Relaxed structures from a DFT study of interstitial Ni in GeTe (R3m)

They can include metastable forms and reference structures, such as a clean host or a free molecule. Learned potentials proposed many of the starting structures, and made any amorphous part.

A periodic cell (Ge25NiTe25), relaxed in r2SCAN+rVV10:
51
Lattice="0 0 -10.8076 10.4285 6.0209 -3.6025 0 -12.0418 -3.6025" pbc="T T T"
Ge 6.241 -8.436 -14.455
Ge 8.316 -4.825 -14.461
Ge 10.413 -1.221 -14.464
Te 2.106 -6.011 -12.961
Te 6.247 -5.996 -12.956
Te 10.426 -6.01 -12.958
Te 0.04 -9.6 -12.907
Te 4.2 -2.405 -12.947
Te 8.366 -2.396 -12.949
Te 6.277 1.197 -12.913
Te 8.341 4.804 -12.931
Ni 1.643 -1.204 -11.857
Ge 4.154 -7.235 -10.854
Ge 8.258 -7.208 -10.907
Ge 10.407 -3.679 -10.886
Ge 2.045 -3.564 -10.888
Ge 6.225 -3.611 -10.856
Ge 8.343 -0.01 -10.852
Ge 10.368 3.585 -10.909
Ge 2.068 -10.815 -10.837
Ge 4.174 -0.009 -10.842
Te 8.354 -4.827 -9.354
Te 2.112 -8.419 -9.33
Te 6.251 -8.425 -9.338
Te 0.01 -4.789 -9.342
Te 4.219 -4.809 -9.326
Te 2.142 -1.176 -9.292
Te 6.31 -1.197 -9.315
Te 4.204 2.421 -9.323
Te 8.359 2.411 -9.345
Ge 2.058 -6.028 -7.255
Ge 6.192 -6.026 -7.287
Ge 10.28 -5.972 -7.271
Ge 4.186 -2.436 -7.258
Ge 8.328 -2.422 -7.253
Ge 6.232 1.175 -7.26
Te 2.095 -3.616 -5.77
Te 10.291 3.513 -5.822
Te 0.03 -7.261 -5.749
Te 4.186 -7.221 -5.747
Te 6.282 -3.606 -5.742
Te 4.206 0.008 -5.729
Te 8.369 -0.014 -5.746
Ge 0 -4.935 -3.725
Ge 4.128 -4.832 -3.691
Ge 6.251 -1.188 -3.667
Ge 4.212 2.368 -3.67
Ge 2.076 -8.446 -3.64
Ge 2.031 -1.234 -3.616
Ge 8.316 2.395 -3.628
Te 2.118 1.215 -2.114

A periodic cell (Ge25NiTe25, atomic moments summing to 1.2 μB), relaxed in r2SCAN+rVV10:
51
Lattice="0 0 -10.8076 10.4285 6.0209 -3.6025 0 -12.0418 -3.6025" pbc="T T T"
Te 8.347 -7.218 -16.517
Ge 8.297 -4.835 -14.422
Te 0.013 -9.649 -12.939
Te 2.1 -6.035 -12.935
Te 6.23 -6.033 -12.902
Te 4.165 -2.456 -12.899
Te 8.341 -2.425 -12.852
Te 6.271 1.183 -12.918
Te 10.291 1.214 -12.792
Ge 6.429 -3.538 -10.986
Ge 8.346 -0.014 -10.875
Ge 0.166 -7.151 -10.848
Ge 4.084 -7.163 -10.832
Ge 2.118 -3.76 -10.828
Ge 4.144 -0.045 -10.808
Ge 6.244 3.572 -10.83
Ge 10.417 3.569 -10.819
Ni 2.072 -6.042 -9.414
Te 4.274 -4.782 -9.282
Te 8.341 -4.837 -9.271
Te 2.096 -1.236 -9.293
Te 6.255 -1.23 -9.271
Te 10.416 -1.232 -9.291
Te 4.166 2.385 -9.327
Te 8.348 2.392 -9.299
Te 2.048 -8.581 -9.198
Ge 0.008 -9.653 -7.273
Ge 6.299 -6.024 -7.287
Ge 4.212 -2.406 -7.29
Ge 8.319 -2.448 -7.282
Ge 2.06 1.074 -7.311
Ge 10.406 1.191 -7.264
Ge 6.263 1.154 -7.238
Ge 8.311 4.781 -7.204
Ge 2.102 -6.034 -7.063
Te 4.211 -7.238 -5.7
Te 2.115 -3.603 -5.705
Te 6.264 -3.628 -5.683
Te 0.007 -0.005 -5.714
Te 4.195 -0.033 -5.716
Te 8.358 -0.014 -5.735
Te 6.254 3.602 -5.69
Te 10.427 3.586 -5.723
Ge 2.079 -8.477 -3.66
Ge 4.208 -4.818 -3.717
Ge 8.238 2.418 -3.706
Ge 6.232 -1.265 -3.617
Ge 2.065 -1.231 -3.626
Ge 4.144 2.385 -3.614
Ge 10.41 6.011 -3.63
Te 2.091 1.185 -2.097

A periodic cell (Ge25NiTe25, charge -1, atomic moments summing to 0.5 μB), relaxed in r2SCAN+rVV10:
51
Lattice="0 0 -10.8076 10.4285 6.0209 -3.6025 0 -12.0418 -3.6025" pbc="T T T"
Te 10.426 -3.622 -16.514
Ge 8.355 -4.835 -14.491
Ge 10.39 -1.219 -14.498
Te 2.106 -6.03 -12.943
Te 6.272 -6.023 -12.921
Te 10.379 -6.048 -12.854
Te 4.176 -2.41 -12.934
Te 8.369 -2.41 -12.94
Te 6.267 1.202 -12.893
Te 8.344 4.814 -12.893
Ge 4.21 -7.189 -10.958
Ge 4.141 -0.077 -10.909
Ge 8.315 0.011 -10.873
Ge 6.291 3.63 -10.906
Ge 10.42 3.633 -10.885
Ge 2.068 -3.61 -10.836
Ge 6.242 -3.625 -10.844
Ni 4.295 -9.557 -10.48
Te 4.145 2.391 -9.435
Te 2.104 -8.43 -9.309
Te 0.015 -4.817 -9.33
Te 4.2 -4.777 -9.285
Te 8.361 -4.823 -9.317
Te 2.083 -1.207 -9.307
Te 6.26 -1.185 -9.341
Te 8.349 2.42 -9.318
Ge 6.308 1.218 -7.352
Ge 8.388 4.843 -7.352
Ge 0.001 -9.679 -7.253
Ge 6.227 -6.043 -7.25
Ge 4.145 -2.439 -7.292
Ge 2.099 1.211 -7.3
Ge 2.069 -6.028 -7.232
Ge 8.336 -2.431 -7.233
Ge 10.413 1.193 -7.242
Te 0.002 -7.224 -5.722
Te 4.174 -7.216 -5.687
Te 2.102 -3.593 -5.739
Te 6.264 -3.604 -5.724
Te 4.185 0.015 -5.709
Te 8.394 0.006 -5.684
Te 6.298 3.633 -5.633
Ge 2.006 -8.421 -3.704
Ge 4.167 -4.851 -3.67
Ge 2.045 -1.185 -3.654
Ge 4.167 2.405 -3.699
Ge 10.417 6.006 -3.698
Ge 6.246 -1.218 -3.627
Ge 8.312 2.388 -3.648
Te 0.004 -2.394 -2.116
Te 2.071 1.192 -2.075

A periodic cell (Ge25NiTe25, charge -1, atomic moments summing to 0.5 μB), relaxed in r2SCAN+rVV10:
51
Lattice="0 0 -10.8076 10.4285 6.0209 -3.6025 0 -12.0418 -3.6025" pbc="T T T"
Ge 8.393 -4.814 -14.464
Te 0.058 -9.598 -12.904
Te 2.116 -6.022 -12.887
Te 6.347 -5.986 -12.899
Te 4.251 -2.373 -12.898
Te 8.393 -2.392 -12.874
Te 6.336 1.25 -12.909
Te 8.429 4.853 -12.895
Ge 4.181 -7.266 -10.901
Ge 0.059 -7.203 -10.942
Ge 8.347 -7.205 -10.891
Ge 2.07 -3.615 -10.891
Ge 6.356 -3.572 -10.934
Ge 4.2 -0.026 -10.898
Ge 8.373 -0.03 -10.877
Ge 10.41 3.625 -10.924
Ge 6.295 3.614 -10.817
Te 2.144 -8.42 -9.319
Te 0.053 -4.795 -9.321
Te 4.223 -4.805 -9.314
Te 8.402 -4.785 -9.307
Te 2.148 -1.187 -9.346
Te 6.326 -1.18 -9.312
Te 4.238 2.446 -9.302
Te 8.437 2.429 -9.329
Ge 8.476 -2.354 -7.374
Ge 0.004 -9.601 -7.28
Ge 2.202 -5.989 -7.32
Ge 6.318 -5.987 -7.346
Ge 4.228 -2.443 -7.315
Ge 2.108 1.211 -7.254
Ge 6.277 1.197 -7.253
Ni 4.359 -4.804 -6.445
Te 4.226 -7.281 -5.664
Te 0.049 -7.212 -5.666
Te 2.122 -3.577 -5.694
Te 0.088 0.021 -5.706
Te 4.254 0.03 -5.701
Te 8.421 0.015 -5.71
Te 6.315 3.642 -5.736
Te 6.412 -3.526 -5.609
Ge 4.237 -4.811 -3.755
Ge 2.099 -8.394 -3.673
Ge 0.041 -4.839 -3.652
Ge 4.183 2.355 -3.722
Ge 8.378 2.409 -3.653
Ge 2.116 -1.196 -3.619
Ge 6.278 -1.187 -3.639
Te 0.072 -2.384 -2.095
Te 2.155 1.243 -2.133
Ge 0.024 0.004 -0.031

A periodic cell (Ge25NiTe25, charge -2), relaxed in r2SCAN+rVV10:
51
Lattice="0 0 -10.8076 10.4285 6.0209 -3.6025 0 -12.0418 -3.6025" pbc="T T T"
Te 8.429 -7.166 -16.421
Ge 8.269 -4.827 -14.477
Ge 2.136 -8.479 -14.327
Te 0.123 -9.584 -12.781
Te 6.329 -6.002 -12.841
Te 8.398 -2.414 -12.788
Te 6.291 1.232 -12.788
Te 2.147 -6.009 -12.745
Te 4.189 -2.413 -12.748
Ge 8.439 0.037 -11.25
Ge 6.316 -3.629 -10.955
Ge 4.197 0.03 -10.955
Ge 0.153 -7.227 -10.94
Ge 4.091 -7.185 -10.905
Ge 2.158 -3.59 -10.929
Ge 10.374 -3.637 -10.914
Ge 6.217 3.553 -10.906
Ge 8.341 -7.183 -10.714
Te 6.238 -1.234 -9.256
Te 8.461 2.585 -9.289
Te 2.192 -8.404 -9.218
Te 0.129 -4.757 -9.239
Te 4.257 -4.772 -9.202
Te 8.442 -4.718 -9.218
Te 2.179 -1.169 -9.2
Te 4.312 2.421 -9.219
Ni 8.43 0.043 -8.915
Ge 2.162 -5.988 -7.389
Ge 0.078 -2.387 -7.39
Ge 10.093 0.993 -7.379
Ge 6.221 -6.072 -7.304
Ge 8.362 -1.989 -7.33
Ge 6.637 0.984 -7.331
Ge 2.037 1.171 -7.294
Ge 4.077 -2.474 -7.193
Te 0.222 -7.228 -5.688
Te 4.262 -7.17 -5.673
Te 0.103 0.026 -5.669
Te 2.104 -3.618 -5.597
Te 6.373 3.666 -5.576
Te 6.283 -3.564 -5.522
Te 4.241 -0.026 -5.516
Te 8.299 -0.037 -5.248
Ge 4.298 -4.754 -3.77
Ge 2.215 -1.154 -3.763
Ge 4.143 2.329 -3.667
Ge 8.43 2.517 -3.734
Ge 6.205 -1.247 -3.65
Te 2.152 1.239 -2.033
Te 0.056 -2.382 -1.936
Ge 0.011 -0.111 -0.095

A periodic cell (Ge25NiTe25), relaxed in r2SCAN+rVV10:
51
Lattice="0 0 -10.8076 10.4285 6.0209 -3.6025 0 -12.0418 -3.6025" pbc="T T T"
Ge 6.211 -8.421 -14.479
Ge 8.341 -4.811 -14.462
Ge 10.424 -1.296 -14.517
Te 2.124 -6.007 -12.958
Te 10.343 1.154 -13.045
Te 0.051 -9.647 -12.937
Te 6.319 -5.992 -12.926
Te 4.229 -2.374 -12.917
Te 8.385 -2.396 -12.93
Te 6.282 1.238 -12.929
Te 8.378 4.832 -12.938
Ge 4.124 -7.227 -10.893
Ge 8.319 -7.221 -10.855
Ge 2.048 -3.632 -10.861
Ge 6.249 -3.574 -10.87
Ge 10.411 -3.628 -10.861
Ge 4.202 -0.031 -10.871
Ge 10.34 3.639 -10.867
Ge 8.324 -0.003 -10.823
Te 0.07 -11.989 -9.29
Te 2.121 -8.399 -9.338
Te 6.267 -8.375 -9.335
Te 4.211 -4.784 -9.326
Te 8.386 -4.784 -9.323
Te 2.131 -1.195 -9.312
Te 6.297 -1.18 -9.296
Te 4.214 2.433 -9.329
Te 8.371 2.416 -9.305
Ni 1.725 -3.704 -8.132
Ge 4.161 -9.633 -7.255
Ge 2.051 -6.01 -7.277
Ge 10.386 1.195 -7.31
Ge 6.242 -6.011 -7.246
Ge 4.158 -2.418 -7.238
Ge 8.341 -2.412 -7.246
Ge 2.085 1.2 -7.241
Ge 6.25 1.209 -7.245
Te 2.135 -10.793 -5.71
Te 0.027 -7.18 -5.715
Te 4.241 -7.186 -5.701
Te 6.326 -3.586 -5.698
Te 4.223 0.036 -5.705
Te 8.377 0.023 -5.722
Te 2.175 -3.559 -5.612
Ge 2.067 -8.437 -3.654
Ge 6.247 -1.206 -3.666
Ge 8.26 2.447 -3.71
Ge 10.403 5.976 -3.677
Ge 4.2 -4.844 -3.649
Ge 2.075 -1.157 -3.639
Te 0.024 -2.372 -2.143

A periodic cell (Ge25NiTe25, charge +1, atomic moments summing to 0.8 μB), relaxed in r2SCAN+rVV10:
51
Lattice="0 0 -10.8076 10.4285 6.0209 -3.6025 0 -12.0418 -3.6025" pbc="T T T"
Te 8.348 -7.217 -16.535
Ge 4.162 -4.848 -14.395
Ge 8.306 -4.843 -14.421
Te 0.019 -9.652 -12.94
Te 2.074 -6.049 -12.93
Te 6.259 -6.041 -12.911
Te 4.175 -2.431 -12.912
Te 8.342 -2.422 -12.87
Te 6.278 1.192 -12.927
Te 10.32 1.268 -12.858
Ge 6.384 -3.566 -10.949
Ge 0.069 -7.204 -10.757
Ge 4.111 -7.224 -10.799
Ge 2.082 -3.709 -10.791
Ge 4.149 -0.034 -10.819
Ge 8.328 -0.01 -10.845
Ge 6.251 3.562 -10.831
Ge 10.42 3.582 -10.826
Ni 2.047 -6.054 -9.378
Te 2.107 -8.579 -9.263
Te 4.265 -4.791 -9.306
Te 8.366 -4.832 -9.311
Te 2.103 -1.216 -9.301
Te 6.271 -1.214 -9.311
Te 4.179 2.389 -9.341
Te 8.358 2.402 -9.315
Ge 6.281 -6.042 -7.267
Ge 4.186 -2.414 -7.27
Ge 2.069 1.061 -7.316
Ge 10.386 1.189 -7.251
Ge 0 -9.671 -7.242
Ge 8.314 -2.449 -7.223
Ge 6.257 1.155 -7.243
Ge 8.325 4.779 -7.215
Ge 2.108 -6.029 -7.047
Te 0.023 -7.231 -5.727
Te 4.219 -7.241 -5.724
Te 2.117 -3.597 -5.722
Te 6.282 -3.619 -5.722
Te 0.017 -0.003 -5.721
Te 4.2 -0.033 -5.732
Te 8.354 -0.004 -5.739
Te 6.275 3.599 -5.699
Ge 8.229 2.43 -3.714
Ge 2.069 -8.491 -3.647
Ge 6.23 -1.253 -3.618
Ge 2.058 -1.219 -3.624
Ge 4.152 2.379 -3.62
Ge 10.406 6.006 -3.631
Te 0.007 -2.426 -2.132
Te 2.1 1.189 -2.109

A periodic cell (Ge50NiTe50), relaxed in r2SCAN+rVV10:
101
Lattice="10.4285 -6.0209 -7.205 0 12.0418 -7.205 10.4285 6.0209 7.205" pbc="T T T"
Ge 12.518 7.054 -10.948
Ge 10.419 3.544 -10.837
Ge 8.354 7.184 -10.828
Te 8.326 2.47 -9.359
Te 12.513 2.471 -9.358
Te 10.437 6.069 -9.383
Te 14.584 6.06 -9.38
Te 4.174 9.691 -9.352
Te 10.421 -1.135 -9.349
Te 6.265 6.083 -9.349
Te 12.526 9.543 -9.317
Te 8.371 9.708 -9.328
Te 16.669 9.695 -9.326
Ge 10.427 1.15 -7.257
Ge 8.359 4.768 -7.237
Ge 12.52 4.754 -7.233
Ge 6.28 8.384 -7.227
Ge 10.428 8.375 -7.204
Ge 14.605 8.378 -7.203
Ge 4.18 11.992 -7.218
Ge 8.352 11.981 -7.23
Ge 16.681 11.977 -7.224
Ge 12.507 12.054 -7.048
Te 10.435 -3.561 -5.765
Te 8.342 0.05 -5.761
Te 12.515 0.044 -5.814
Te 10.424 3.67 -5.763
Te 14.599 3.669 -5.761
Te 4.173 7.272 -5.759
Te 2.087 10.874 -5.755
Te 6.276 3.665 -5.749
Te 8.332 7.27 -5.729
Te 12.511 7.275 -5.734
Te 16.689 7.269 -5.727
Te 6.242 10.892 -5.738
Te 10.397 10.884 -5.725
Te 14.612 10.884 -5.731
Te 18.774 10.894 -5.736
Ge 8.267 2.369 -3.719
Ge 16.747 2.357 -3.694
Ge 6.287 -1.273 -3.613
Ge 10.537 -1.208 -3.557
Ge 14.536 -1.241 -3.569
Ge 12.508 2.255 -3.586
Ge 4.155 2.361 -3.625
Ge 14.588 5.946 -3.609
Ge 2.089 5.972 -3.62
Ge 6.271 5.976 -3.626
Ge 10.444 5.951 -3.611
Ge 18.762 5.969 -3.625
Ge 4.196 9.566 -3.635
Ge 8.352 9.582 -3.611
Ge 12.52 9.558 -3.617
Ge 16.681 9.584 -3.617
Ge 6.256 13.199 -3.621
Ge 10.42 13.205 -3.595
Ge 14.612 13.198 -3.595
Te 6.249 1.266 -2.173
Te 18.77 1.262 -2.157
Ni 12.45 -0.003 -2.122
Te 2.08 1.251 -2.146
Te 10.322 1.343 -2.068
Te 14.665 1.295 -2.092
Te 4.174 4.884 -2.146
Te 8.336 4.866 -2.149
Te 12.51 4.853 -2.12
Te 16.681 4.866 -2.145
Te 6.263 8.488 -2.149
Te 10.426 8.482 -2.147
Te 14.596 8.479 -2.149
Te 8.331 12.098 -2.137
Te 12.512 12.092 -2.125
Te 10.42 15.713 -2.145
Ge 2.091 3.535 -0.064
Ge 4.186 7.172 -0.052
Ge 6.263 3.55 -0.028
Ge 18.771 3.544 -0.028
Ge 10.428 3.585 0.019
Ge 14.608 3.574 0.006
Ge 8.336 7.16 -0.022
Ge 12.517 7.158 -0.031
Ge 16.704 7.159 -0.035
Ge 6.251 10.788 -0.021
Ge 10.433 10.772 -0.006
Ge 14.593 10.776 -0.018
Ge 8.331 14.402 -0.011
Ge 12.518 14.355 -0.031
Ge 10.429 18.023 -0.007
Te 4.164 2.456 1.434
Te 6.251 6.07 1.449
Te 8.328 2.467 1.466
Te 12.511 2.496 1.507
Te 16.688 2.46 1.467
Te 10.422 6.104 1.478
Te 14.606 6.096 1.465
Te 8.319 9.683 1.466
Te 12.51 9.688 1.457
Te 10.421 13.291 1.454
Ge 8.33 4.75 3.592
Ge 12.519 4.755 3.592
Ge 10.442 8.381 3.586

A periodic cell (Ge50NiTe50, charge -2), relaxed in r2SCAN+rVV10:
101
Lattice="10.4285 -6.0209 -7.205 0 12.0418 -7.205 10.4285 6.0209 7.205" pbc="T T T"
Ge 10.431 3.596 -10.816
Ge 8.384 7.114 -10.812
Ge 12.868 7.354 -10.837
Ni 14.572 8.453 -9.486
Te 10.387 -1.144 -9.366
Te 12.508 2.444 -9.38
Te 8.346 2.465 -9.36
Te 6.243 6.059 -9.358
Te 4.16 9.668 -9.392
Te 8.316 9.678 -9.384
Te 10.445 6.094 -9.316
Te 14.55 5.885 -9.157
Te 12.333 9.735 -9.165
Te 16.815 9.761 -9.224
Ge 8.434 4.801 -7.3
Ge 10.453 1.142 -7.246
Ge 12.548 4.744 -7.223
Ge 10.41 8.344 -7.239
Ge 6.255 8.389 -7.208
Ge 8.32 11.98 -7.236
Ge 12.5 11.998 -7.194
Ge 16.684 11.996 -7.191
Ge 14.577 8.373 -7.125
Te 10.448 -3.565 -5.765
Te 8.368 0.045 -5.753
Te 12.501 0.022 -5.769
Te 6.266 3.661 -5.777
Te 2.118 10.911 -5.781
Te 6.202 10.899 -5.775
Te 14.59 3.639 -5.711
Te 10.405 3.658 -5.715
Te 12.448 7.247 -5.695
Te 4.158 7.274 -5.748
Te 8.304 7.271 -5.712
Te 16.712 7.253 -5.72
Te 10.386 10.893 -5.729
Te 14.584 10.897 -5.713
Te 18.782 10.886 -5.737
Ge 14.591 -1.625 -3.672
Ge 6.246 -1.272 -3.663
Ge 10.378 -1.284 -3.678
Ge 4.174 2.366 -3.709
Ge 8.391 2.377 -3.697
Ge 2.054 5.94 -3.657
Ge 6.296 5.946 -3.666
Ge 10.445 5.968 -3.727
Ge 18.747 5.966 -3.696
Ge 4.168 9.484 -3.711
Ge 14.598 13.15 -3.651
Ge 12.538 2.317 -3.616
Ge 16.651 2.303 -3.623
Ge 14.593 5.914 -3.63
Ge 8.333 9.624 -3.603
Ge 12.5 9.566 -3.611
Ge 16.687 9.566 -3.614
Ge 10.373 13.136 -3.607
Ge 5.856 13.406 -3.65
Te 18.762 1.245 -2.157
Te 2.066 1.277 -2.203
Te 6.262 1.285 -2.206
Te 10.41 1.254 -2.152
Te 4.16 4.881 -2.181
Te 8.364 4.879 -2.165
Te 12.485 4.86 -2.173
Te 16.684 4.858 -2.162
Te 6.231 8.466 -2.171
Te 12.5 12.086 -2.152
Te 10.43 15.704 -2.17
Te 14.583 1.2 -2.135
Te 10.399 8.489 -2.149
Te 14.589 8.469 -2.132
Te 8.278 12.123 -2.133
Ge 6.355 3.575 -0.259
Ge 2.02 3.567 -0.199
Ge 4.175 -0.09 -0.144
Ge 10.378 3.52 -0.052
Ge 14.594 3.491 -0.113
Ge 8.313 7.159 -0.054
Ge 10.337 10.822 -0.104
Ge 18.807 3.523 -0.047
Ge 4.175 7.119 -0.026
Ge 12.501 7.169 -0.014
Ge 16.689 7.164 -0.015
Ge 14.601 10.725 -0.03
Ge 6.232 10.761 -0.005
Ge 8.346 14.363 -0.036
Ge 12.516 14.415 -0.012
Ge 10.438 17.994 -0.033
Te 4.205 2.506 1.136
Te 8.284 2.454 1.432
Te 12.493 2.489 1.438
Te 16.674 2.486 1.439
Te 6.254 6.041 1.435
Te 14.586 6.073 1.436
Te 12.473 9.685 1.422
Te 10.38 6.065 1.451
Te 8.338 9.678 1.469
Te 10.436 13.302 1.474
Ge 8.405 4.747 3.516
Ge 12.517 4.747 3.541
Ge 10.396 8.384 3.526

A periodic cell (Ge50NiTe50, charge -1, atomic moments summing to 0.5 μB), relaxed in r2SCAN+rVV10:
101
Lattice="10.4285 -6.0209 -7.205 0 12.0418 -7.205 10.4285 6.0209 7.205" pbc="T T T"
Ge 10.453 3.573 -10.871
Ge 8.382 7.16 -10.856
Ge 12.631 7.225 -10.818
Te 10.424 -1.129 -9.384
Te 8.372 2.478 -9.376
Te 12.542 2.472 -9.42
Te 6.274 6.08 -9.39
Te 10.466 6.105 -9.361
Ni 14.607 8.448 -9.386
Te 4.182 9.708 -9.387
Te 8.359 9.709 -9.408
Te 14.61 5.947 -9.328
Te 12.432 9.75 -9.31
Te 16.788 9.754 -9.304
Ge 10.459 1.156 -7.286
Ge 8.38 4.779 -7.276
Ge 12.525 4.763 -7.25
Ge 6.282 8.387 -7.262
Ge 10.462 8.374 -7.257
Ge 8.365 11.977 -7.276
Ge 12.534 12.005 -7.225
Ge 16.698 12.012 -7.221
Ge 14.619 8.46 -7.096
Te 10.444 -3.549 -5.796
Te 8.386 0.061 -5.783
Te 12.528 0.067 -5.789
Te 6.277 3.666 -5.791
Te 10.428 3.671 -5.763
Te 14.606 3.67 -5.768
Te 4.185 7.28 -5.787
Te 8.345 7.296 -5.763
Te 2.107 10.898 -5.805
Te 6.252 10.903 -5.811
Te 10.432 10.905 -5.757
Te 18.787 10.905 -5.758
Te 12.506 7.271 -5.747
Te 16.722 7.262 -5.741
Te 14.612 10.947 -5.697
Ge 10.378 -1.254 -3.78
Ge 4.185 9.506 -3.788
Ge 14.613 -1.397 -3.65
Ge 6.265 -1.251 -3.665
Ge 4.182 2.36 -3.681
Ge 8.377 2.362 -3.673
Ge 2.08 5.961 -3.677
Ge 6.293 5.959 -3.678
Ge 10.457 5.979 -3.676
Ge 14.619 5.96 -3.663
Ge 18.765 5.983 -3.685
Ge 8.345 9.602 -3.663
Ge 14.618 13.191 -3.663
Ge 12.548 2.332 -3.649
Ge 16.682 2.329 -3.649
Ge 12.522 9.573 -3.643
Ge 16.713 9.573 -3.644
Ge 10.418 13.18 -3.645
Ge 6.157 13.252 -3.619
Te 14.61 1.241 -2.155
Te 2.086 1.289 -2.188
Te 6.269 1.288 -2.187
Te 10.437 1.262 -2.178
Te 18.782 1.262 -2.18
Te 4.18 4.892 -2.196
Te 8.37 4.887 -2.182
Te 12.527 4.88 -2.181
Te 16.697 4.88 -2.182
Te 6.249 8.489 -2.218
Te 10.419 8.498 -2.174
Te 14.616 8.484 -2.155
Te 8.318 12.13 -2.155
Te 12.522 12.102 -2.186
Te 10.437 15.724 -2.196
Ge 4.182 -0.065 -0.123
Ge 10.427 3.548 -0.091
Ge 14.611 3.531 -0.091
Ge 18.806 3.548 -0.091
Ge 2.075 3.569 -0.126
Ge 6.285 3.564 -0.113
Ge 4.189 7.159 -0.07
Ge 8.345 7.179 -0.081
Ge 12.53 7.167 -0.062
Ge 16.689 7.161 -0.067
Ge 10.416 10.799 -0.073
Ge 14.62 10.754 -0.061
Ge 8.335 14.394 -0.057
Ge 12.522 14.404 -0.056
Ge 10.432 17.995 -0.068
Ge 6.268 10.781 -0.044
Te 4.177 2.479 1.338
Te 8.347 2.472 1.409
Te 12.517 2.5 1.43
Te 16.704 2.502 1.429
Te 6.269 6.088 1.414
Te 10.411 6.086 1.423
Te 14.607 6.083 1.418
Te 8.364 9.691 1.443
Te 12.517 9.695 1.411
Te 10.444 13.314 1.438
Ge 8.42 4.758 3.445
Ge 12.535 4.768 3.537
Ge 10.421 8.386 3.526

A periodic cell (Ge50NiTe50, charge +1, atomic moments summing to 0.8 μB), relaxed in r2SCAN+rVV10:
101
Lattice="10.4285 -6.0209 -7.205 0 12.0418 -7.205 10.4285 6.0209 7.205" pbc="T T T"
Ge 12.5 7.086 -10.882
Ge 10.406 3.557 -10.841
Ge 8.31 7.161 -10.849
Te 10.404 -1.119 -9.354
Te 8.318 2.491 -9.354
Te 12.489 2.476 -9.366
Te 6.234 6.077 -9.362
Te 10.415 6.072 -9.379
Te 14.578 6.07 -9.382
Te 4.151 9.693 -9.375
Te 8.307 9.674 -9.382
Te 12.487 9.691 -9.37
Te 16.67 9.684 -9.376
Ge 12.482 11.715 -7.311
Ge 10.409 1.143 -7.238
Ge 8.332 4.777 -7.243
Ge 12.493 4.767 -7.234
Ge 10.399 8.335 -7.247
Ge 14.585 8.341 -7.239
Ge 6.228 8.377 -7.24
Ge 4.156 11.982 -7.234
Te 10.402 -3.56 -5.771
Te 12.491 0.03 -5.772
Te 8.315 0.078 -5.757
Te 6.243 3.697 -5.761
Te 10.404 3.676 -5.768
Te 14.579 3.673 -5.763
Te 4.141 7.282 -5.78
Te 8.323 7.288 -5.756
Te 12.491 7.28 -5.76
Te 16.653 7.292 -5.753
Te 2.06 10.9 -5.764
Te 6.222 10.892 -5.763
Te 10.391 10.88 -5.799
Te 14.586 10.888 -5.806
Te 18.754 10.896 -5.776
Ge 6.235 -1.268 -3.653
Ge 10.381 -1.299 -3.668
Ge 14.593 -1.272 -3.652
Ge 8.228 2.445 -3.688
Ge 16.753 2.44 -3.686
Ge 6.249 13.185 -3.659
Ge 12.496 2.285 -3.615
Ge 4.136 2.374 -3.63
Ge 10.404 5.944 -3.638
Ge 2.059 5.993 -3.615
Ge 6.223 5.998 -3.627
Ge 14.596 5.952 -3.645
Ge 18.766 6.003 -3.623
Ge 4.155 9.583 -3.636
Ge 8.32 9.577 -3.616
Ge 12.486 9.572 -3.644
Ge 16.663 9.575 -3.627
Ge 10.398 13.191 -3.648
Ge 14.597 13.19 -3.641
Te 10.278 1.21 -2.197
Te 14.67 1.238 -2.172
Te 2.059 1.278 -2.162
Te 6.22 1.277 -2.17
Te 18.761 1.28 -2.173
Te 12.5 4.839 -2.156
Te 4.151 4.896 -2.156
Te 8.3 4.9 -2.163
Te 16.686 4.901 -2.167
Te 10.412 8.48 -2.164
Te 14.571 8.482 -2.178
Te 8.318 12.105 -2.164
Te 12.49 12.108 -2.167
Te 10.4 15.719 -2.173
Te 6.234 8.507 -2.146
Ni 12.462 1.807 -1.028
Ge 8.306 -0.047 -0.069
Ge 16.681 -0.049 -0.076
Ge 12.491 14.374 -0.057
Ge 2.064 3.546 -0.04
Ge 6.247 3.56 -0.043
Ge 10.432 3.554 -0.035
Ge 14.599 3.602 0.004
Ge 18.75 3.566 -0.024
Ge 4.151 7.161 -0.027
Ge 8.323 7.2 -0.013
Ge 12.488 7.182 -0.018
Ge 16.663 7.205 -0.014
Ge 6.225 10.796 -0.033
Ge 10.415 10.793 -0.038
Ge 14.567 10.795 -0.039
Ge 8.326 14.402 -0.037
Ge 10.403 18.003 -0.037
Te 4.155 2.47 1.428
Te 8.318 2.453 1.434
Te 6.238 6.091 1.445
Te 12.488 9.698 1.432
Te 10.411 13.308 1.428
Te 12.508 2.544 1.469
Te 16.674 2.458 1.456
Te 10.4 6.12 1.461
Te 14.582 6.126 1.465
Te 8.308 9.719 1.452
Ge 8.322 4.76 3.552
Ge 12.497 4.819 3.586
Ge 10.418 8.389 3.556
